Relaxed structures: Hf2NbCN2

In Hf2NbCN2, every Hf atom was replaced by Ti or Zr. Each began in the structure of Hf2NbCN2, and the atoms and the lattice relaxed within its symmetry.

Hf2NbCN2 (P3m1), relaxed in PBE (CP2K):
{"group": "P3m1", "cell": {"a": 3.204, "c": 7.793}, "sites": [["C", "1a", 0, 0, 0.8319], ["Hf", "1a", 0, 0, 0.341], ["Hf", "1b", "1/3", "2/3", 0.9903], ["N", "1b", "1/3", "2/3", 0.4913], ["N", "1c", "2/3", "1/3", 0.1741], ["Nb", "1c", "2/3", "1/3", 0.6714]]}

Ti2NbCN2 (P3m1), held on the lattice of Hf2NbCN2, relaxed in PBEsol (our DFT code):
{"group": "P3m1", "cell": {"a": 3.184, "c": 7.758}, "sites": [["C", "1a", 0, 0, 0.8386], ["N", "1b", "1/3", "2/3", 0.4902], ["N", "1c", "2/3", "1/3", 0.1725], ["Nb", "1c", "2/3", "1/3", 0.6706], ["Ti", "1a", 0, 0, 0.3308], ["Ti", "1b", "1/3", "2/3", 0.9973]]}

Ti2NbCN2 (P3m1), held on the lattice of Hf2NbCN2, relaxed in r2SCAN (our DFT code):
{"group": "P3m1", "cell": {"a": 3.207, "c": 7.807}, "sites": [["C", "1a", 0, 0, 0.8388], ["N", "1b", "1/3", "2/3", 0.4892], ["N", "1c", "2/3", "1/3", 0.174], ["Nb", "1c", "2/3", "1/3", 0.6723], ["Ti", "1a", 0, 0, 0.3305], ["Ti", "1b", "1/3", "2/3", 0.9952]]}

Ti2NbCN2 (P3m1), held on the lattice of Hf2NbCN2, relaxed in PBE (CP2K):
{"group": "P3m1", "cell": {"a": 3.204, "c": 7.793}, "sites": [["C", "1a", 0, 0, 0.8385], ["N", "1b", "1/3", "2/3", 0.4902], ["N", "1c", "2/3", "1/3", 0.1731], ["Nb", "1c", "2/3", "1/3", 0.6724], ["Ti", "1a", 0, 0, 0.33], ["Ti", "1b", "1/3", "2/3", 0.9957]]}
